Relaxed structures: Pt18Ge11As

A second As atom was put on Ge sites at different distances from the first, in As-doped Pt3Ge2. All runs used one cell of 30 atoms, in which the atoms and the lattice relaxed.

Pt18Ge11As (Amm2), relaxed in r2SCAN:
{"group": "Amm2", "cell": {"a": 7.552, "b": 10.556, "c": 12.236}, "sites": [["As", "2a", 0, 0, 0.5894], ["Ge", "2b", 0.5, 0, 0.0763], ["Ge", "4c", 0.2501, 0, 0.3323], ["Ge", "4d", 0, 0.1653, 0.0902], ["Ge", "4e", 0.5, 0.167, 0.5771], ["Ge", "8f", 0.2502, 0.1675, 0.8343], ["Pt", "2a", 0, 0, 0.7989], ["Pt", "2b", 0.5, 0, 0.8671], ["Pt", "4c", 0.1904, 0, 0.9931], ["Pt", "4c", 0.3104, 0, 0.6734], ["Pt", "4d", 0, 0.1674, 0.2995], ["Pt", "4e", 0.5, 0.1648, 0.3668], ["Pt", "8f", 0.1916, 0.1683, 0.4938], ["Pt", "8f", 0.3092, 0.166, 0.1728]]}

Pt18Ge11As (Amm2), relaxed in PBEsol:
{"group": "Amm2", "cell": {"a": 7.542, "b": 10.512, "c": 12.141}, "sites": [["As", "2a", 0, 0, 0.5892], ["Ge", "2b", 0.5, 0, 0.0764], ["Ge", "4c", 0.2501, 0, 0.3326], ["Ge", "4d", 0, 0.1653, 0.0901], ["Ge", "4e", 0.5, 0.1672, 0.5772], ["Ge", "8f", 0.2503, 0.1674, 0.834], ["Pt", "2a", 0, 0, 0.7992], ["Pt", "2b", 0.5, 0, 0.8664], ["Pt", "4c", 0.1908, 0, 0.9932], ["Pt", "4c", 0.3098, 0, 0.6729], ["Pt", "4d", 0, 0.1673, 0.3003], ["Pt", "4e", 0.5, 0.1652, 0.3663], ["Pt", "8f", 0.1918, 0.1679, 0.4943], ["Pt", "8f", 0.3088, 0.166, 0.1726]]}

Pt9Ge5As (Pm), close pair, relaxed in r2SCAN:
{"group": "Pm", "cell": {"a": 8.086, "b": 7.558, "c": 8.087, "beta": 98.48}, "sites": [["As", "1b", 0.2553, 0.5, 0.7426], ["As", "1b", 0.5908, 0.5, 0.0781], ["Ge", "1a", 0.0765, 0, 0.59], ["Ge", "1a", 0.4106, 0, 0.9228], ["Ge", "1a", 0.7433, 0, 0.2568], ["Ge", "1b", 0.9241, 0.5, 0.4092], ["Ge", "2c", 0.0008, 0.2495, 0.0007], ["Ge", "2c", 0.3327, 0.2498, 0.3326], ["Ge", "2c", 0.6686, 0.2495, 0.6647], ["Pt", "1a", 0.1998, 0, 0.134], ["Pt", "1a", 0.5316, 0, 0.4641], ["Pt", "1a", 0.8691, 0, 0.8015], ["Pt", "1b", 0.1323, 0.5, 0.2008], ["Pt", "1b", 0.4662, 0.5, 0.5356], ["Pt", "1b", 0.7978, 0.5, 0.8672], ["Pt", "2c", 0.0062, 0.1905, 0.3271], ["Pt", "2c", 0.3267, 0.307, 0.0066], ["Pt", "2c", 0.3393, 0.19, 0.6594], ["Pt", "2c", 0.6618, 0.3088, 0.3421], ["Pt", "2c", 0.6739, 0.19, 0.9941], ["Pt", "2c", 0.9913, 0.3088, 0.6716]]}

Pt9Ge5As (Pm), close pair, relaxed in PBEsol:
{"group": "Pm", "cell": {"a": 8.034, "b": 7.549, "c": 8.034, "beta": 98.21}, "sites": [["As", "1b", 0.255, 0.5, 0.7428], ["As", "1b", 0.5905, 0.5, 0.0783], ["Ge", "1a", 0.0765, 0, 0.5896], ["Ge", "1a", 0.4108, 0, 0.9226], ["Ge", "1a", 0.7437, 0, 0.2569], ["Ge", "1b", 0.924, 0.5, 0.4093], ["Ge", "2c", 0.0007, 0.2499, 0.0006], ["Ge", "2c", 0.3327, 0.2498, 0.3327], ["Ge", "2c", 0.668, 0.2488, 0.6653], ["Pt", "1a", 0.1992, 0, 0.134], ["Pt", "1a", 0.5311, 0, 0.465], ["Pt", "1a", 0.8684, 0, 0.8022], ["Pt", "1b", 0.1336, 0.5, 0.1998], ["Pt", "1b", 0.4669, 0.5, 0.5351], ["Pt", "1b", 0.7982, 0.5, 0.8664], ["Pt", "2c", 0.0059, 0.1912, 0.3274], ["Pt", "2c", 0.3277, 0.307, 0.0057], ["Pt", "2c", 0.3387, 0.1907, 0.66], ["Pt", "2c", 0.6618, 0.3085, 0.3413], ["Pt", "2c", 0.6734, 0.1907, 0.9946], ["Pt", "2c", 0.992, 0.3085, 0.6715]]}

Pt9Ge5As (P21/m), middle pair, relaxed in r2SCAN:
{"group": "P2_1/m", "cell": {"a": 8.084, "b": 7.559, "c": 8.088, "beta": 98.52}, "sites": [["As", "2e", 0.4106, 0.25, 0.9227], ["Ge", "2a", 0, 0, 0], ["Ge", "2e", 0.0747, 0.25, 0.5891], ["Ge", "2e", 0.2555, 0.75, 0.7418], ["Ge", "4f", 0.3315, 0.501, 0.3365], ["Pt", "2e", 0.1312, 0.75, 0.1995], ["Pt", "2e", 0.2035, 0.25, 0.1352], ["Pt", "2e", 0.4702, 0.75, 0.5375], ["Pt", "4f", 0.0069, 0.0594, 0.327], ["Pt", "4f", 0.325, 0.5593, 0.0052], ["Pt", "4f", 0.3378, 0.0584, 0.6585]]}

Pt9Ge5As (P21/m), middle pair, relaxed in PBEsol:
{"group": "P2_1/m", "cell": {"a": 8.033, "b": 7.549, "c": 8.035, "beta": 98.24}, "sites": [["As", "2e", 0.4224, 0.25, 0.9108], ["Ge", "2d", 0.5, 0, 0.5], ["Ge", "2e", 0.089, 0.25, 0.575], ["Ge", "2e", 0.242, 0.75, 0.7552], ["Ge", "4f", 0.1642, 0.0017, 0.1681], ["Pt", "2e", 0.0368, 0.75, 0.9709], ["Pt", "2e", 0.3015, 0.25, 0.3679], ["Pt", "2e", 0.3647, 0.75, 0.2972], ["Pt", "4f", 0.1594, 0.0582, 0.8376], ["Pt", "4f", 0.1728, 0.5589, 0.4934], ["Pt", "4f", 0.4951, 0.0587, 0.1738]]}

Pt9Ge5As (Cmcm), far pair, relaxed in r2SCAN:
{"group": "Cmcm", "cell": {"a": 10.561, "b": 12.252, "c": 7.557}, "sites": [["As", "4c", 0, 0.2435, 0.75], ["Ge", "4b", 0, 0.5, 0], ["Ge", "8e", 0.1683, 0, 0], ["Ge", "8g", 0.1654, 0.2567, 0.25], ["Pt", "4c", 0, 0.0346, 0.75], ["Pt", "8f", 0, 0.1594, 0.0605], ["Pt", "8g", 0.1653, 0.4665, 0.25], ["Pt", "16h", 0.1678, 0.3395, 0.5583]]}

Pt9Ge5As (Cmcm), far pair, relaxed in PBEsol:
{"group": "Cmcm", "cell": {"a": 10.524, "b": 12.147, "c": 7.546}, "sites": [["As", "4c", 0, 0.2438, 0.75], ["Ge", "4b", 0, 0.5, 0], ["Ge", "8e", 0.1681, 0, 0], ["Ge", "8g", 0.1656, 0.2565, 0.25], ["Pt", "4c", 0, 0.034, 0.75], ["Pt", "8f", 0, 0.1599, 0.0598], ["Pt", "8g", 0.1656, 0.4672, 0.25], ["Pt", "16h", 0.1675, 0.339, 0.5581]]}

Pt3Ge2 (Amm2), relaxed in r2SCAN:
{"group": "Amm2", "cell": {"a": 7.568, "b": 10.516, "c": 12.22}, "sites": [["Ge", "2a", 0, 0, 0.5899], ["Ge", "2b", 0.5, 0, 0.0769], ["Ge", "4c", 0.2493, 0, 0.3333], ["Ge", "4d", 0, 0.1667, 0.0898], ["Ge", "4e", 0.5, 0.1666, 0.5768], ["Ge", "8f", 0.2503, 0.1667, 0.8333], ["Pt", "2a", 0, 0, 0.7994], ["Pt", "2b", 0.5, 0, 0.8674], ["Pt", "4c", 0.1908, 0, 0.9937], ["Pt", "4c", 0.3092, 0, 0.673], ["Pt", "4d", 0, 0.1672, 0.2993], ["Pt", "4e", 0.5, 0.1662, 0.3673], ["Pt", "8f", 0.1908, 0.1666, 0.4937], ["Pt", "8f", 0.3092, 0.1667, 0.173]]}

Pt3Ge2 (Amm2), relaxed in PBEsol:
{"group": "Amm2", "cell": {"a": 7.554, "b": 10.474, "c": 12.134}, "sites": [["Ge", "2a", 0, 0, 0.5898], ["Ge", "2b", 0.5, 0, 0.0769], ["Ge", "4c", 0.2499, 0, 0.3333], ["Ge", "4d", 0, 0.1667, 0.0898], ["Ge", "4e", 0.5, 0.1667, 0.5768], ["Ge", "8f", 0.2501, 0.1667, 0.8333], ["Pt", "2a", 0, 0, 0.7999], ["Pt", "2b", 0.5, 0, 0.8668], ["Pt", "4c", 0.1911, 0, 0.9939], ["Pt", "4c", 0.3089, 0, 0.6727], ["Pt", "4d", 0, 0.1667, 0.2999], ["Pt", "4e", 0.5, 0.1666, 0.3668], ["Pt", "8f", 0.1911, 0.1667, 0.4939], ["Pt", "8f", 0.3089, 0.1667, 0.1727]]}
